Relaxed structures: Rb2NaNiF6

Films of Rb2NaNiF6 with (110) faces were cut to different thicknesses. Each has the bulk's composition, and bare surfaces. The in-plane lattice was held at the bulk's, and all atoms relaxed.

The (110) surface of Rb2NaNiF6 (Fm-3m), 5.9 Å film, spin-polarized, relaxed in r2SCAN:
20
Lattice="5.9173 0 0 0 8.3684 0 0 0 18.6049" pbc="T T F"
F 1.667 0 6.703
F 4.251 0 6.703
Rb 0 1.928 7.816
Rb 0 6.44 7.816
Ni 2.959 0 7.935
F 2.959 2.032 7.958
Na 2.959 4.184 7.954
F 2.959 6.337 7.958
F 1.678 0 9.27
F 4.239 0 9.27
F 1.28 4.184 9.335
F 4.637 4.184 9.335
F 0 2.153 10.647
F 0 6.216 10.647
Na 0 0 10.651
Ni 0 4.184 10.67
Rb 2.959 2.256 10.789
Rb 2.959 6.112 10.789
F 1.292 4.184 11.902
F 4.625 4.184 11.902

The (110) surface of Rb2NaNiF6 (Fm-3m), 5.9 Å film, spin-polarized, relaxed in PBEsol:
20
Lattice="5.8904 0 0 0 8.3303 0 0 0 18.6049" pbc="T T F"
F 1.651 0 6.7
F 4.239 0 6.7
Rb 0 1.903 7.834
Rb 0 6.427 7.834
Ni 2.945 0 7.935
F 2.945 2.025 7.949
Na 2.945 4.165 7.921
F 2.945 6.305 7.949
F 1.666 0 9.273
F 4.224 0 9.273
F 1.279 4.165 9.332
F 4.611 4.165 9.332
Na 0 0 10.683
F 0 2.14 10.656
Ni 0 4.165 10.669
F 0 6.19 10.656
Rb 2.945 2.262 10.771
Rb 2.945 6.069 10.771
F 1.294 4.165 11.905
F 4.597 4.165 11.905

The (110) surface of Rb2NaNiF6 (Fm-3m), 11.8 Å film, spin-polarized, relaxed in r2SCAN:
40
Lattice="5.9173 0 0 0 8.3684 0 0 0 24.4953" pbc="T T F"
F 1.671 0 6.646
F 4.246 0 6.646
Ni 2.959 0 7.874
Rb 0 1.941 7.85
F 2.959 1.952 7.889
Rb 0 6.427 7.85
F 2.959 6.416 7.889
Na 2.959 4.184 7.961
F 1.656 0 9.18
F 4.261 0 9.18
F 1.316 4.184 9.297
F 4.602 4.184 9.297
F 0 2.259 10.709
Ni 0 4.184 10.718
F 0 6.109 10.709
Na 0 0 10.833
Rb 2.959 2.097 10.821
Rb 2.959 6.271 10.821
F 1.364 4.184 12.09
F 4.553 4.184 12.09
F 1.595 0 12.406
F 4.323 0 12.406
Rb 0 2.087 13.675
Na 2.959 4.184 13.662
Rb 0 6.281 13.675
Ni 2.959 0 13.777
F 2.959 1.925 13.786
F 2.959 6.443 13.786
F 1.643 0 15.198
F 4.274 0 15.198
F 1.302 4.184 15.316
F 4.615 4.184 15.316
Na 0 0 16.534
F 0 2.232 16.606
Rb 2.959 2.243 16.645
Ni 0 4.184 16.621
F 0 6.137 16.606
Rb 2.959 6.125 16.645
F 1.288 4.184 17.849
F 4.63 4.184 17.849

The (110) surface of Rb2NaNiF6 (Fm-3m), 11.8 Å film, spin-polarized, relaxed in PBEsol (doubtful):
40
Lattice="5.8904 0 0 0 8.3303 0 0 0 24.4953" pbc="T T F"
F 1.653 0 6.65
F 4.238 0 6.65
Rb 0 1.909 7.833
Rb 0 6.421 7.833
Ni 2.945 0 7.883
F 2.945 1.99 7.901
F 2.945 6.341 7.901
Na 2.945 4.165 7.982
F 1.637 0 9.196
F 4.254 0 9.196
F 1.298 4.165 9.357
F 4.593 4.165 9.357
F 0 2.274 10.732
Ni 0 4.165 10.73
F 0 6.057 10.732
Na 0 0 10.833
Rb 2.945 2.082 10.797
Rb 2.945 6.248 10.797
F 1.341 4.165 12.071
F 4.549 4.165 12.071
F 1.604 0 12.424
F 4.287 0 12.424
Rb 0 2.083 13.699
Na 2.945 4.165 13.663
Rb 0 6.247 13.699
Ni 2.945 0 13.765
F 2.945 1.891 13.763
F 2.945 6.439 13.763
F 1.647 0 15.139
F 4.243 0 15.139
F 1.309 4.165 15.3
F 4.582 4.165 15.3
Na 0 0 16.513
F 0 2.175 16.594
Ni 0 4.165 16.613
F 0 6.155 16.594
Rb 2.945 2.256 16.662
Rb 2.945 6.074 16.662
F 1.292 4.165 17.846
F 4.598 4.165 17.846
